Zr3Ti3Ru2C4 (P-3m1)

Zr3Ti3Ru2C4 was modelled from Zr3Ti3Al2C4 (P-3m1; itself made from Ti3AlC2 by substitution) by replacing Al by Ru.

Method
GPAW relaxed the cell in PBEsol, with GPAW's PBE PAW data sets, plane waves to 550 eV, Gaussian smearing of 0.1 eV. That geometry also served for LAK (VASP). A copy was also relaxed with the machine-learned potential MACE-MPA-0.

Computing times, on virtual CPUs of a shared server
Method | k-points | One run
PBEsol (GPAW) | 11×11×2 | 2.2 min on 6 CPUs
LAK (VASP) | 11×11×2 | not given
MACE-MPA-0 | n/a | 1 s on 1 CPU
One run is the wall time to compute the 12-atom cell from scratch, at fixed geometry with those k-points, plus any analysis of its bands, orbitals and charges, which differs between methods.

The density of states is a broadened average over interpolated bands, and can be 20% or more from the value at the Fermi level itself. The formation energy's elemental references include diamond-cubic C.

Structure
The crystal is trigonal (P-3m1). Its primitive cell in extended XYZ format, in Å:
12
Lattice="-1.5683 2.7164 0 -1.5683 -2.7164 0 0 0 18.282" pbc="T T T"
C -1.568 0.905 7.719
C -1.568 -0.905 17.022
C -1.568 0.905 1.26
C -1.568 -0.905 10.563
Ru 0 0 13.962
Ru 0 0 4.32
Ti -1.568 0.905 15.919
Ti -1.568 -0.905 2.363
Ti 0 0 0
Zr -1.568 -0.905 6.433
Zr -1.568 0.905 11.849
Zr 0 0 9.141

Stability
At 0 K, MACE-MPA-0 finds it unstable, with imaginary vibration in a supercell of 48 atoms (down to 43i cm⁻¹).

Properties
Formation energy (eV/atom): PBEsol gives −0.646, MACE-MPA-0 gives −0.621
Volume per atom (Å³): PBEsol gives 12.98, MACE-MPA-0 gives 13.38
Bulk modulus (GPa): MACE-MPA-0 gives 195
Density of states within 0.4 eV of E_F (states/eV per atom): PBEsol gives 0.45, LAK gives 0.41

It has no band gap in PBEsol, and the states at the Fermi level are mainly Ru d and Ti d.